Relaxed structures: RhPt2Cu8

One point defect at a time was put into RhPt2Cu8: Cu vacancy (site 1 of 4); Rh-on-Cu antisite (site 4 of 4); C interstitial. The perfect cell has 33 atoms. Its lattice was held, and the atoms relaxed.

RhPt2Cu8 (C2/m), relaxed in PBEsol:
{"group": "C2/m", "cell": {"a": 13.108, "b": 3.727, "c": 5.739, "beta": 104.87}, "sites": [["Cu", "4i", 0.0416, 0.5, 0.7252], ["Cu", "4i", 0.088, 0, 0.4569], ["Cu", "4i", 0.1359, 0.5, 0.1754], ["Cu", "4i", 0.1793, 0, 0.9089], ["Pt", "4i", 0.2249, 0.5, 0.6444], ["Rh", "2a", 0, 0, 0]]}

A neutral Cu vacancy (site 1 of 4) in RhPt2Cu8 (C2/m), 33-atom cell, relaxed in r2SCAN:
32
Lattice="1.4905 -3.7471 -5.5644 -5.094 1.8735 -5.578 6.5845 5.6206 0.0136" pbc="T T T"
Rh -3.586 -1.866 -11.09
Cu -2.073 -0.001 -10.149
Cu 2.039 1.874 -9.602
Pt -0.491 1.88 -9.158
Cu 1.01 -0.01 -8.108
Cu 1.074 3.752 -8.131
Pt -1.627 -0.02 -7.561
Pt 4.95 1.892 -7.549
Cu 2.446 1.873 -7.099
Cu 2.451 5.624 -7.085
Cu -0.039 1.866 -6.558
Cu -0.048 -1.877 -6.545
Cu 3.987 0.004 -6.068
Cu -2.596 1.871 -6.077
Cu 3.967 3.746 -6.1
Rh 1.491 -0.005 -5.559
Rh 1.484 3.744 -5.58
Cu -1.012 0.002 -5.063
Cu 5.59 1.879 -5.055
Cu -1.01 3.741 -5.062
Cu 3.014 1.879 -4.587
Cu 3.017 5.615 -4.581
Cu 0.549 -1.869 -4.026
Cu 0.511 1.868 -4.035
Pt -2.036 1.868 -3.591
Pt 4.599 3.747 -3.584
Cu 1.971 -0.005 -3.019
Cu 1.968 3.751 -3.028
Cu -0.479 0.005 -2.505
Pt 3.494 1.876 -1.974
Cu 0.965 1.871 -1.519
Cu 5.057 3.759 -0.972

A neutral Cu vacancy (site 1 of 4) in RhPt2Cu8 (C2/m), 33-atom cell, relaxed in PBEsol:
32
Lattice="1.4839 -3.7271 -5.5436 -5.07 1.8635 -5.5568 6.554 5.5906 0.0132" pbc="T T T"
Rh -3.567 -1.856 -11.046
Cu -2.062 0.001 -10.113
Cu 2.03 1.864 -9.563
Pt -0.492 1.87 -9.12
Cu 1.003 -0.011 -8.077
Cu 1.071 3.732 -8.101
Pt -1.617 -0.021 -7.539
Pt 4.929 1.882 -7.526
Cu 2.436 1.863 -7.072
Cu 2.442 5.594 -7.058
Cu -0.047 -1.868 -6.52
Cu -0.04 1.854 -6.532
Cu -2.582 1.861 -6.056
Cu 3.949 3.725 -6.077
Cu 3.972 0.005 -6.046
Rh 1.475 3.724 -5.559
Rh 1.484 -0.005 -5.538
Cu -1.009 0 -5.046
Cu 5.562 1.869 -5.037
Cu -1.007 3.721 -5.042
Cu 3 1.869 -4.57
Cu 3.003 5.583 -4.566
Cu 0.547 -1.859 -4.008
Cu 0.505 1.858 -4.019
Pt -2.033 1.857 -3.576
Pt 4.575 3.727 -3.566
Cu 1.964 -0.002 -3.008
Cu 1.96 3.729 -3.017
Cu -0.479 0.006 -2.495
Pt 3.485 1.867 -1.969
Cu 0.963 1.861 -1.514
Cu 5.033 3.741 -0.966

A neutral Rh-on-Cu antisite (site 4 of 4) in RhPt2Cu8 (C2/m), 33-atom cell, relaxed in r2SCAN:
33
Lattice="1.4905 -3.7471 -5.5644 -5.094 1.8735 -5.578 6.5845 5.6206 0.0136" pbc="T T T"
Rh 2.98 3.743 -11.119
Cu -2.079 -0.005 -10.161
Cu 2.023 1.876 -9.595
Pt -0.502 1.872 -9.173
Cu 3.444 3.749 -8.577
Cu 0.997 0.009 -8.086
Cu 1.012 3.754 -8.105
Pt -1.618 0.011 -7.555
Pt 4.969 1.868 -7.522
Cu 2.452 1.876 -7.096
Cu 2.45 5.633 -7.094
Cu -0.026 1.875 -6.587
Cu -0.039 -1.87 -6.533
Cu 3.989 -0.016 -6.076
Cu -2.597 1.875 -6.079
Cu 3.991 3.762 -6.072
Rh 1.509 -0.017 -5.571
Rh 1.504 3.767 -5.574
Cu -1.009 0.004 -5.066
Cu -1.01 3.739 -5.061
Cu 5.588 1.877 -5.044
Cu 3.064 1.877 -4.606
Cu 3.012 5.621 -4.577
Rh 0.53 1.873 -4.063
Cu 0.534 -1.873 -4.033
Pt -2.032 1.866 -3.578
Pt 4.589 3.755 -3.584
Cu 1.968 -0.002 -3.017
Cu 1.968 3.749 -3.011
Cu -0.497 -0.015 -2.519
Pt 3.496 1.87 -1.972
Cu 0.959 1.856 -1.521
Cu 5.058 3.743 -0.962

A neutral Rh-on-Cu antisite (site 4 of 4) in RhPt2Cu8 (C2/m), 33-atom cell, relaxed in PBEsol:
33
Lattice="1.4839 -3.7271 -5.5436 -5.07 1.8635 -5.5568 6.554 5.5906 0.0132" pbc="T T T"
Rh 2.968 3.723 -11.079
Cu -2.068 -0.005 -10.125
Cu 2.012 1.866 -9.559
Pt -0.504 1.861 -9.135
Cu 3.431 3.728 -8.546
Cu 0.993 0.009 -8.056
Cu 1.005 3.733 -8.074
Pt -1.606 0.01 -7.53
Pt 4.951 1.859 -7.498
Cu 2.443 1.866 -7.069
Cu 2.441 5.601 -7.067
Cu -0.027 1.865 -6.562
Cu -0.039 -1.86 -6.507
Cu 3.973 -0.015 -6.053
Cu -2.583 1.864 -6.056
Cu 3.974 3.741 -6.048
Rh 1.496 3.745 -5.551
Rh 1.501 -0.014 -5.548
Cu -1.006 0.004 -5.047
Cu 5.561 1.867 -5.025
Cu -1.007 3.72 -5.043
Cu 3.048 1.868 -4.589
Cu 2.999 5.591 -4.561
Cu 0.53 -1.864 -4.017
Rh 0.526 1.863 -4.049
Pt -2.022 1.857 -3.561
Pt 4.565 3.735 -3.567
Cu 1.96 -0.002 -3.006
Cu 1.96 3.73 -3.001
Cu -0.494 -0.014 -2.51
Pt 3.482 1.86 -1.97
Cu 0.955 1.848 -1.515
Cu 5.034 3.723 -0.958

A neutral C interstitial in RhPt2Cu8 (C2/m), 33-atom cell, relaxed in r2SCAN:
34
Lattice="1.4905 -3.7471 -5.5644 -5.094 1.8735 -5.578 6.5845 5.6206 0.0136" pbc="T T T"
Cu -2.007 -0.012 -10.23
Cu 2.052 1.878 -9.642
Pt -0.476 1.888 -9.215
Cu 3.485 3.742 -8.612
Cu 1.022 0.006 -8.178
Cu 1.038 3.756 -8.148
Pt -1.568 -0.005 -7.604
Pt 4.991 1.87 -7.568
Cu 2.472 1.906 -7.151
Cu 2.491 5.593 -7.106
Cu -0.004 -1.902 -6.623
Cu -0.009 1.903 -6.633
Cu 4.058 0.006 -6.101
Cu -2.565 1.868 -6.124
Cu 4.012 3.747 -6.117
Rh 1.564 0.013 -5.675
Rh -5.042 1.866 -5.601
Rh 1.523 3.747 -5.599
Cu -1.08 -0.009 -5.167
Cu 5.622 1.877 -5.098
Cu -0.972 3.751 -5.105
Cu 3.082 1.896 -4.65
Cu 3.02 5.608 -4.604
Cu 0.572 -1.955 -4.081
C 0.528 -0.004 -4.133
Cu 0.565 1.953 -4.078
Pt -2.008 1.878 -3.648
Pt 4.576 3.725 -3.618
Cu 2.061 0 -2.992
Cu 1.979 3.756 -3.031
Cu -0.502 -0.019 -2.519
Pt 3.519 1.881 -1.996
Cu 0.993 1.871 -1.557
Cu 5.1 3.746 -0.997

A neutral C interstitial in RhPt2Cu8 (C2/m), 33-atom cell, relaxed in PBEsol:
34
Lattice="1.4839 -3.7271 -5.5436 -5.07 1.8635 -5.5568 6.554 5.5906 0.0132" pbc="T T T"
Cu -1.998 -0.011 -10.191
Cu 2.041 1.867 -9.604
Pt -0.475 1.878 -9.176
Cu 3.472 3.721 -8.581
Cu 1.018 0.005 -8.146
Cu 1.033 3.735 -8.117
Pt -1.557 -0.006 -7.584
Pt 4.971 1.86 -7.543
Cu 2.462 1.893 -7.123
Cu 2.481 5.567 -7.083
Cu -0.006 -1.889 -6.592
Cu -0.01 1.89 -6.603
Cu 4.038 0.005 -6.078
Cu -2.553 1.859 -6.103
Cu 3.994 3.727 -6.093
Rh 1.555 0.011 -5.653
Rh -5.019 1.855 -5.578
Rh 1.517 3.729 -5.58
Cu -1.075 -0.009 -5.153
Cu 5.593 1.868 -5.079
Cu -0.97 3.731 -5.086
Cu 3.066 1.885 -4.631
Cu 3.007 5.578 -4.588
Cu 0.571 -1.941 -4.063
C 0.516 -0.002 -4.114
Cu 0.565 1.941 -4.064
Pt -1.996 1.864 -3.631
Pt 4.557 3.709 -3.601
Cu 2.051 0.002 -2.989
Cu 1.974 3.735 -3.023
Cu -0.499 -0.017 -2.505
Pt 3.508 1.872 -1.993
Cu 0.99 1.859 -1.555
Cu 5.075 3.726 -0.992
